Relaxed structures: TiSn4S2Se8

In TiSn4S2Se8, one S atom in 6 (site 2 of 2) was replaced by P, Cl or As. All runs used one cell of 45 atoms, in which the atoms and the lattice relaxed.

TiSn4S2Se8 (P3m1), relaxed in r2SCAN+D3(BJ):
{"group": "P3m1", "cell": {"a": 3.743, "c": 30.67}, "sites": [["S", "1c", "2/3", "1/3", 0.3441], ["S", "1c", "2/3", "1/3", 0.9556], ["Se", "1b", "1/3", "2/3", 0.0546], ["Se", "1b", "1/3", "2/3", 0.2478], ["Se", "1b", "1/3", "2/3", 0.4431], ["Se", "1b", "1/3", "2/3", 0.6498], ["Se", "1b", "1/3", "2/3", 0.8564], ["Se", "1c", "2/3", "1/3", 0.1542], ["Se", "1c", "2/3", "1/3", 0.5454], ["Se", "1c", "2/3", "1/3", 0.7521], ["Sn", "1a", 0, 0, 0.0027], ["Sn", "1a", 0, 0, 0.3911], ["Sn", "1a", 0, 0, 0.5977], ["Sn", "1a", 0, 0, 0.8043], ["Ti", "1a", 0, 0, 0.2011]]}

TiSn4S2Se8 (P3m1), relaxed in rVV10:
{"group": "P3m1", "cell": {"a": 3.83, "c": 30.15}, "sites": [["S", "1b", "1/3", "2/3", 0.3423], ["S", "1b", "1/3", "2/3", 0.953], ["Se", "1b", "1/3", "2/3", 0.1531], ["Se", "1b", "1/3", "2/3", 0.5432], ["Se", "1b", "1/3", "2/3", 0.7501], ["Se", "1c", "2/3", "1/3", 0.056], ["Se", "1c", "2/3", "1/3", 0.2489], ["Se", "1c", "2/3", "1/3", 0.4454], ["Se", "1c", "2/3", "1/3", 0.6522], ["Se", "1c", "2/3", "1/3", 0.8589], ["Sn", "1a", 0, 0, 0.0019], ["Sn", "1a", 0, 0, 0.3912], ["Sn", "1a", 0, 0, 0.5978], ["Sn", "1a", 0, 0, 0.8046], ["Ti", "1a", 0, 0, 0.2012]]}

P substituting for S (site 2 of 2) in TiSn4S2Se8 (P3m1), 1 in 6, relaxed in r2SCAN+D3(BJ):
{"group": "P31m", "cell": {"a": 6.504, "c": 30.105}, "sites": [["P", "1a", 0, 0, 0.6602], ["S", "1a", 0, 0, 0.0425], ["S", "2b", "1/3", "2/3", 0.0426], ["S", "2b", "1/3", "2/3", 0.6597], ["Se", "1a", 0, 0, 0.2489], ["Se", "1a", 0, 0, 0.4584], ["Se", "1a", 0, 0, 0.8431], ["Se", "2b", "1/3", "2/3", 0.2489], ["Se", "2b", "1/3", "2/3", 0.4583], ["Se", "2b", "1/3", "2/3", 0.8419], ["Se", "3c", 0, 0.3272, 0.7477], ["Se", "3c", 0, 0.3333, 0.3523], ["Se", "3c", 0, 0.3333, 0.1429], ["Se", "3c", 0, 0.3335, 0.942], ["Se", "3c", 0, 0.3387, 0.5589], ["Sn", "3c", 0, 0.6666, 0.9949], ["Sn", "3c", 0, 0.6667, 0.1959], ["Sn", "3c", 0, 0.6668, 0.4054], ["Sn", "3c", 0, 0.6674, 0.6127], ["Ti", "3c", 0, 0.6681, 0.7954]]}

P substituting for S (site 2 of 2) in TiSn4S2Se8 (P3m1), 1 in 6, relaxed in rVV10:
{"group": "P31m", "cell": {"a": 6.656, "c": 29.684}, "sites": [["P", "1a", 0, 0, 0.6602], ["S", "1a", 0, 0, 0.0461], ["S", "2b", "1/3", "2/3", 0.0462], ["S", "2b", "1/3", "2/3", 0.6595], ["Se", "1a", 0, 0, 0.2508], ["Se", "1a", 0, 0, 0.4599], ["Se", "1a", 0, 0, 0.8457], ["Se", "2b", "1/3", "2/3", 0.2508], ["Se", "2b", "1/3", "2/3", 0.4598], ["Se", "2b", "1/3", "2/3", 0.8442], ["Se", "3c", 0, 0.3273, 0.7481], ["Se", "3c", 0, 0.3331, 0.3492], ["Se", "3c", 0, 0.3333, 0.1405], ["Se", "3c", 0, 0.3336, 0.9417], ["Se", "3c", 0, 0.3402, 0.5547], ["Sn", "3c", 0, 0.6666, 0.9967], ["Sn", "3c", 0, 0.6666, 0.1956], ["Sn", "3c", 0, 0.6668, 0.4046], ["Sn", "3c", 0, 0.6687, 0.6109], ["Ti", "3c", 0, 0.6689, 0.7968]]}

Cl substituting for S (site 2 of 2) in TiSn4S2Se8 (P3m1), 1 in 6, relaxed in r2SCAN+D3(BJ):
{"group": "P31m", "cell": {"a": 6.501, "c": 30.652}, "sites": [["Cl", "1a", 0, 0, 0.658], ["S", "1a", 0, 0, 0.0445], ["S", "2b", "1/3", "2/3", 0.0445], ["S", "2b", "1/3", "2/3", 0.6565], ["Se", "1a", 0, 0, 0.248], ["Se", "1a", 0, 0, 0.454], ["Se", "1a", 0, 0, 0.8464], ["Se", "2b", "1/3", "2/3", 0.248], ["Se", "2b", "1/3", "2/3", 0.4544], ["Se", "2b", "1/3", "2/3", 0.8463], ["Se", "3c", 0, 0.3206, 0.5559], ["Se", "3c", 0, 0.3333, 0.1438], ["Se", "3c", 0, 0.3333, 0.9457], ["Se", "3c", 0, 0.3335, 0.3499], ["Se", "3c", 0, 0.334, 0.7529], ["Sn", "3c", 0, 0.6476, 0.6068], ["Sn", "3c", 0, 0.6665, 0.4019], ["Sn", "3c", 0, 0.6667, 0.1958], ["Sn", "3c", 0, 0.6667, 0.9975], ["Ti", "3c", 0, 0.6668, 0.7997]]}

Cl substituting for S (site 2 of 2) in TiSn4S2Se8 (P3m1), 1 in 6, relaxed in rVV10:
{"group": "P31m", "cell": {"a": 6.654, "c": 30.14}, "sites": [["Cl", "1a", 0, 0, 0.6601], ["S", "1a", 0, 0, 0.0473], ["S", "2b", "1/3", "2/3", 0.0473], ["S", "2b", "1/3", "2/3", 0.6583], ["Se", "1a", 0, 0, 0.2498], ["Se", "1a", 0, 0, 0.4558], ["Se", "1a", 0, 0, 0.8476], ["Se", "2b", "1/3", "2/3", 0.2498], ["Se", "2b", "1/3", "2/3", 0.4566], ["Se", "2b", "1/3", "2/3", 0.8477], ["Se", "3c", 0, 0.3208, 0.5533], ["Se", "3c", 0, 0.3333, 0.1411], ["Se", "3c", 0, 0.3333, 0.9444], ["Se", "3c", 0, 0.3335, 0.3473], ["Se", "3c", 0, 0.335, 0.7522], ["Sn", "3c", 0, 0.6474, 0.6065], ["Sn", "3c", 0, 0.6664, 0.4015], ["Sn", "3c", 0, 0.6666, 0.1953], ["Sn", "3c", 0, 0.6667, 0.9984], ["Ti", "3c", 0, 0.6664, 0.7999]]}

As substituting for S (site 2 of 2) in TiSn4S2Se8 (P3m1), 1 in 6, relaxed in r2SCAN+D3(BJ):
{"group": "P31m", "cell": {"a": 6.512, "c": 30.162}, "sites": [["As", "1a", 0, 0, 0.6627], ["S", "1a", 0, 0, 0.0428], ["S", "2b", "1/3", "2/3", 0.0429], ["S", "2b", "1/3", "2/3", 0.6589], ["Se", "1a", 0, 0, 0.2486], ["Se", "1a", 0, 0, 0.4575], ["Se", "1a", 0, 0, 0.844], ["Se", "2b", "1/3", "2/3", 0.2486], ["Se", "2b", "1/3", "2/3", 0.4576], ["Se", "2b", "1/3", "2/3", 0.8425], ["Se", "3c", 0, 0.3267, 0.7487], ["Se", "3c", 0, 0.3333, 0.3518], ["Se", "3c", 0, 0.3333, 0.1429], ["Se", "3c", 0, 0.3335, 0.9426], ["Se", "3c", 0, 0.3374, 0.558], ["Sn", "3c", 0, 0.6631, 0.6117], ["Sn", "3c", 0, 0.6666, 0.9953], ["Sn", "3c", 0, 0.6667, 0.1958], ["Sn", "3c", 0, 0.6667, 0.4047], ["Ti", "3c", 0, 0.6685, 0.7963]]}

As substituting for S (site 2 of 2) in TiSn4S2Se8 (P3m1), 1 in 6, relaxed in rVV10:
{"group": "P31m", "cell": {"a": 6.67, "c": 29.695}, "sites": [["As", "1a", 0, 0, 0.6627], ["S", "1a", 0, 0, 0.0465], ["S", "2b", "1/3", "2/3", 0.0466], ["S", "2b", "1/3", "2/3", 0.6587], ["Se", "1a", 0, 0, 0.2506], ["Se", "1a", 0, 0, 0.4592], ["Se", "1a", 0, 0, 0.8467], ["Se", "2b", "1/3", "2/3", 0.2506], ["Se", "2b", "1/3", "2/3", 0.4592], ["Se", "2b", "1/3", "2/3", 0.8446], ["Se", "3c", 0, 0.326, 0.7489], ["Se", "3c", 0, 0.3331, 0.3488], ["Se", "3c", 0, 0.3333, 0.1405], ["Se", "3c", 0, 0.3337, 0.9424], ["Se", "3c", 0, 0.3384, 0.5537], ["Sn", "3c", 0, 0.6626, 0.6096], ["Sn", "3c", 0, 0.6666, 0.9972], ["Sn", "3c", 0, 0.6667, 0.1956], ["Sn", "3c", 0, 0.6668, 0.404], ["Ti", "3c", 0, 0.6699, 0.7977]]}
